Relaxed structures: KLaRu2O6

Shear strain was applied to KLaRu2O6 between [100] and [001]. The strain is the decrease of the right angle between them, in hundredths of a radian. Indices refer to the conventional cell of the ordered crystal (P4/mmm). Only the atoms relaxed in the strained cells.

KLaRu2O6 (P4/mmm), +2.25% shear strain between [100] and [001], spin-polarized, relaxed in PBE (VASP):
{"group": "P2/m", "cell": {"a": 4.005, "b": 4.005, "c": 7.733, "beta": 91.29}, "sites": [["K", "1c", 0, 0, 0.5], ["La", "1a", 0, 0, 0], ["O", "1e", 0.5, 0.5, 0], ["O", "1h", 0.5, 0.5, 0.5], ["O", "2m", 0.4961, 0, 0.7796], ["O", "2n", 0.0034, 0.5, 0.2203], ["Ru", "2n", 0.4965, 0.5, 0.7433]]}

KLaRu2O6 (P4/mmm), +4.5% shear strain between [100] and [001], spin-polarized, relaxed in PBE (VASP):
{"group": "P2/m", "cell": {"a": 4.006, "b": 4.005, "c": 7.735, "beta": 92.58}, "sites": [["K", "1c", 0, 0, 0.5], ["La", "1a", 0, 0, 0], ["O", "1e", 0.5, 0.5, 0], ["O", "1h", 0.5, 0.5, 0.5], ["O", "2m", 0.4923, 0, 0.7795], ["O", "2n", 0.0067, 0.5, 0.2201], ["Ru", "2n", 0.4931, 0.5, 0.7432]]}

KLaRu2O6 (P4/mmm), +6.75% shear strain between [100] and [001], spin-polarized, relaxed in PBE (VASP):
{"group": "P2/m", "cell": {"a": 4.007, "b": 4.005, "c": 7.737, "beta": 93.87}, "sites": [["K", "1c", 0, 0, 0.5], ["La", "1a", 0, 0, 0], ["O", "1e", 0.5, 0.5, 0], ["O", "1h", 0.5, 0.5, 0.5], ["O", "2m", 0.4886, 0, 0.7792], ["O", "2n", 0.0099, 0.5, 0.2198], ["Ru", "2n", 0.4898, 0.5, 0.743]]}
